Computed properties of Tl3NaS2 (P-4m2)

This crystal was built from Cs3KS2 (P-4m2) by replacing K by Na, then replacing Cs by Tl.

Method
The geometry is from r2SCAN (VASP, 450 eV cutoff) under symmetry constraints. Single-point runs followed with HLE16 (VASP). Values from PBEsol (VASP) and the machine-learned potential PET-OMat-S follow a separate relaxation.

Computing times, on virtual CPUs of a shared Intel Xeon server
Method | k-points | One run
r2SCAN (VASP) | 5×5×4 | not given
r2SCAN (GPAW) | 5×5×4 | 2 min on 2 CPUs
PBEsol (VASP) | 5×5×4 | not given
HLE16 (VASP) | 5×5×4 | not given
HSE06 (VASP) | 3×3×2 | not given
PET-OMat-S | n/a | under 1 s on 1 CPU
One run is the wall time to compute the 6-atom cell from scratch, at fixed geometry with those k-points, plus any analysis of its bands, orbitals and charges, which differs between methods.

A machine-learned potential finds that this structure, once disturbed, distorts and gains at least 75 meV per atom. Spin-orbit coupling is left out of the properties listed below, though the crystal holds Tl. The formation energy's elemental references include the S8 molecule. HLE16 is the GGA HCTH with its exchange raised by a quarter and its correlation halved, for band gaps.

Structure
The crystal is tetragonal (P-4m2). Its primitive cell in POSCAR format:
Tl3NaS2
1.0
0 -5.0206 0
5.0206 0 0
0 0 7.264
S Na Tl
2 1 3
Direct
0.5 0 0.2707
0 0.5 0.7293
0 0 0.5
0 0 0
0.5 0.5 0
0.5 0.5 0.5

Properties
Property | Method and value
Band gap (eV) | r2SCAN gives 0.00, PBEsol gives 0.00, HLE16 gives 0.62
Formation energy (eV/atom) | r2SCAN gives −0.492, PBEsol gives −0.374, PET-OMat-S gives −0.434
Volume per atom (Å³) | r2SCAN gives 30.52, PBEsol gives 29.05, PET-OMat-S gives 31.29
Harmonic-mean electron mass (m_e) | HLE16 gives 0.342
Harmonic-mean hole mass (m_e) | HLE16 gives 0.27
Highest TO phonon at Γ (cm⁻¹) | PBEsol gives 165, PET-OMat-S gives 161

It has no band gap in r2SCAN.

Stability
At 0 K, PBEsol finds a vibration that is very soft or unstable, though local-orbital PBEsol in the program SIESTA finds no imaginary vibration at the zone centre.